Crystal record: Si3GeSe2S2 (P1)

Si3GeSe2S2 was built from SiTe (Cmc21) by replacing 25% of the Si by Ge in an ordered pattern, then replacing Te by Se, then replacing 50% of the Se by S in an ordered pattern.

How was it computed?
Our DFT code relaxed the cell in rVV10, with our DFT code's soft PAW datasets, plane waves to 420 eV, Gaussian smearing of 0.1 eV. That geometry also served for the hybrid HSE06 (our DFT code). A copy was also relaxed with r2SCAN+rVV10 (our DFT code).

Computing times, on virtual CPUs of a shared AMD EPYC server
Method | k-points | One run
rVV10 (our DFT code) | 7×7×5 | 2.1 min on 1 CPU
r2SCAN+rVV10 (our DFT code) | 7×7×5 | 3.2 min on 1 CPU
HSE06 (our DFT code) | 7×7×5 | 6.3 min on 6 CPUs
One run is the wall time to compute the 8-atom cell from scratch, at fixed geometry with those k-points, plus any analysis of its bands, orbitals and charges, which differs between methods.

The geometry comes from the rVV10 functional, which tends to make lattice constants too large, by up to about 3%.

Where are the atoms?
The crystal is triclinic (P1). Its primitive cell in POSCAR format:
Si3GeSe2S2
1.0
-3.4902 0.0002 4.0433
3.4984 0.0112 4.0497
1.758 6.8843 0.0103
Ge Si S Se
1 3 2 2
Direct
0.7487 0.6981 0.0877
0.2442 0.2024 0.1007
0.4366 0.4966 0.9019
0.9618 0.0005 0.9017
0.1505 0.8002 0.7034
0.0506 0.3847 0.3002
0.6398 0.3011 0.6809
0.5502 0.8988 0.3234

What is known of its stability?
At 0 K, rVV10 finds a vibration that is very soft or unstable, though local-orbital LDA in the program CP2K finds no imaginary vibration at the zone centre.

What does the calculation predict?
Property | rVV10 | HSE06 | r2SCAN+rVV10
Band gap (eV) | 0.00 | 0.69 | 0.42
Volume per atom (Å³) | 24.33 | n/a | 23.82
Bulk modulus (GPa) | n/a | n/a | 29
Harmonic-mean electron mass (m_e) | n/a | 0.294 | 0.321

It has no band gap in rVV10. BEEF-vdW in the program VASP disagrees on the volume per atom, giving 26.28 Å³.